VSbO5 (P4/nmm)

This crystal was built from VPO5 (P4/n) by replacing P by Sb.

How was it computed?
HSE06+D3: hybrid DFT (VASP), gave the structure
G0W0@HSE06: many-body GW (VASP), at the HSE06+D3 geometry

Computing times, on virtual CPUs of a shared AMD EPYC server
Method | k-points | One run
HSE06+D3 (VASP) | 2×2×3 | not given
r2SCAN+D3(BJ) (our DFT code) | 4×4×5 | 30 s on 1 CPU
r2SCAN (our DFT code) | 4×4×5 | 24 s on 1 CPU
MN12-SX (VASP) | 2×2×3 | not given
G0W0@HSE06 (VASP) | 2×2×3 | not given
evGW0@r2SCAN (VASP) | 2×2×3 | not given
G0W0+BSE (VASP) | 4×4×5 | not given
One run is the wall time to compute the 14-atom cell from scratch, at fixed geometry with those k-points, plus any analysis of its bands, orbitals and charges, which differs between methods. Semilocal runs correct the energies, forces and stresses of HSE06+D3 (VASP) for a coarse k-mesh, and a single run's time leaves them out. The time of a method with +BSE in its name includes its semilocal bands and screening, but not the run whose gap it borrows.

The cell's proportions changed by 22% as it relaxed. A machine-learned potential finds that this structure, once disturbed, distorts and gains at least 18 meV per atom. The G0W0@HSE06 gap is rough, as its basis and k-mesh aren't fully converged. Spin-orbit coupling is left out of the properties listed below, though the crystal holds Sb. HSE06+D3 (VASP): In tests on layered crystals, this functional mostly had a layer's own lattice within 1%, but put the layers 2 to 3% too far apart. The HSE06+D3 k-mesh is coarse, which can put its gap about 0.1 eV off.

Where are the atoms?
The crystal is tetragonal (P4/nmm). Its primitive cell in fractional coordinates:
a, b, c = 6.717, 6.717, 4.263 Å; α, β, γ = 90°, 90°, 90°
O 0.5 0 0.7824
O 0 0.5 0.2176
O 0.2716 0.5 0.7489
O 0.2284 0 0.2511
O 0 0.7716 0.7489
O 0.5 0.7284 0.2511
O 0.7284 0.5 0.7489
O 0.7716 0 0.2511
O 0 0.2284 0.7489
O 0.5 0.2716 0.2511
Sb 0.5 0.5 0
Sb 0 0 0
V 0.5 0 0.1504
V 0 0.5 0.8496

What does the calculation predict?
Band gap (eV): HSE06+D3 gives 3.32, G0W0@HSE06 gives 4.30
Volume per atom (Å³): HSE06+D3 gives 13.74

In HSE06+D3 the gap is indirect; the valence edge is mainly O p. In our DFT code, rVV10 gives a band gap of 1.22 eV (while in VASP it gives 1.08 eV). The self-consistent evGW0@r2SCAN in the program VASP gives a band gap of 4.24 eV. Local-orbital vdW-DF2 in the program SIESTA disagrees on the band gap, giving 0.93 eV. rVV10 in the program VASP disagrees on the band gap, giving 1.08 eV. Excitons were added by the Bethe-Salpeter equation (G0W0+BSE, in VASP), on r2SCAN bands moved rigidly to the gap of G0W0@HSE06. In tests, such excitons' binding energies lay 10 to 90% above those of published calculations. The ions are held still. In a polar crystal their screening weakens the real binding, at times severalfold if it is well under 1 eV. The equation's k-mesh and limited bands can put its refractive index 5% off, or 10% near the absorption edge. Too narrow a borrowed gap puts the excitons too low by as much, and an index too high. In G0W0+BSE, the lowest direct exciton's binding energy is 1.10 eV, the lowest bright exciton's energy is 3.73 eV and the mean refractive index at 589 nm is 2.10. The binding energy counts from the smallest direct gap, and that exciton is dark or weak.

What is known of its stability?
At 0 K, HSE06+D3 finds it unstable, with imaginary vibration at the zone centre (down to 78i cm⁻¹).